Relaxed structures: Co2B

Films of Co2B with (101) faces were cut to different thicknesses. Each has the bulk's composition, and bare surfaces. The in-plane lattice was held at the bulk's, and all atoms relaxed.

The (101) surface of Co2B (I4/mcm), 4.8 Å film, spin-polarized, relaxed in PBEsol (GPAW):
9
Lattice="4.0585 -0.0012 0 -1.0812 3.9118 0 0 0 16.709" pbc="T T F"
Co 2.551 2.192 6.6
B 0.527 2.66 6.815
Co 0.596 0.597 7.024
Co 2.653 0.038 8.031
B 1.611 1.844 8.354
Co -0.407 2.368 8.678
Co 0.678 0.534 9.685
B 2.686 1.016 9.894
Co 1.696 2.843 10.109

The (101) surface of Co2B (I4/mcm), 6.4 Å film, spin-polarized, relaxed in PBEsol (GPAW):
12
Lattice="4.0585 -0.0012 0 -1.0812 3.9118 0 0 0 18.298" pbc="T T F"
Co 2.558 2.192 6.565
B 0.544 2.658 6.829
Co 0.594 0.583 7.019
Co 2.663 0.038 8.058
B 1.6 1.864 8.326
Co -0.43 2.365 8.628
Co 0.691 0.525 9.67
B 2.719 1.025 9.972
Co 1.656 2.851 10.24
Co -0.333 2.308 11.278
B 3.775 0.231 11.469
Co 1.761 0.697 11.733
